ScPd6In2 (P-62m)

This crystal was modelled from ScPd6Sn2 (P-62m) by replacing Sn by In.

Our DFT code relaxed the cell in r2SCAN, with our DFT code's soft PAW datasets, plane waves to 500 eV, Gaussian smearing of 0.1 eV. A copy was also relaxed with the hybrid HSE06 (our DFT code), PBEsol (our DFT code) and the machine-learned potential PET-MAD-S 1.6.

Computing times, on virtual CPUs of a shared AMD EPYC server
Method | k-points | One run
r2SCAN (our DFT code) | 5×5×10 | 86 s on 1 CPU
PBEsol (our DFT code) | 5×5×10 | 41 s on 1 CPU
r2SCAN+rVV10 (our DFT code) | 5×5×10 | 45 s on 1 CPU
r2SCAN-L (VASP) | 5×5×10 | not given
HSE06 (our DFT code) | 5×5×10 | 2.4 min on 8 CPUs
PET-MAD-S 1.6 | n/a | 1 s on 1 CPU
One run is the wall time to compute the 9-atom cell from scratch, at fixed geometry with those k-points, plus any analysis of its bands, orbitals and charges, which differs between methods.

HSE06 tends to make a metal's bands too wide and its moments too large, so a GGA is often nearer to measurement. The density of states is a broadened average over interpolated bands, and can be 20% or more from the value at the Fermi level itself.

{"space_group": "P-62m (No. 189)", "abc_angstrom": [7.553, 7.553, 3.031], "angles": [90, 90, 120], "sites": [["Sc", "1a", 0, 0, 0], ["Pd", "3f", 0, 0.3603, 0], ["Pd", "3g", 0, 0.7095, 0.5], ["In", "2d", 0.3333, 0.6667, 0.5]]}

Property | Method and value
Formation energy (eV/atom) | r2SCAN gives −0.614, HSE06 gives −0.772, PBEsol gives −0.574, PET-MAD-S 1.6 gives −0.584
Volume per atom (Å³) | r2SCAN gives 16.64, HSE06 gives 16.74, PBEsol gives 16.23, PET-MAD-S 1.6 gives 16.75
Bulk modulus (GPa) | r2SCAN gives 137, PBEsol gives 148, PET-MAD-S 1.6 gives 118
Density of states at E_F (states/eV per atom) | r2SCAN gives 0.39, HSE06 gives 0.32, PBEsol gives 0.40
Shear modulus (GPa) | r2SCAN gives 36, PBEsol gives 41, PET-MAD-S 1.6 gives 34
Debye temperature from elasticity (K) | r2SCAN gives 249, PBEsol gives 264, PET-MAD-S 1.6 gives 242
Highest phonon at Γ (cm⁻¹) | PBEsol gives 255, PET-MAD-S 1.6 gives 241

It has no band gap in r2SCAN. It has none in HSE06 either.

At 0 K, PBEsol finds no imaginary vibration at the zone centre.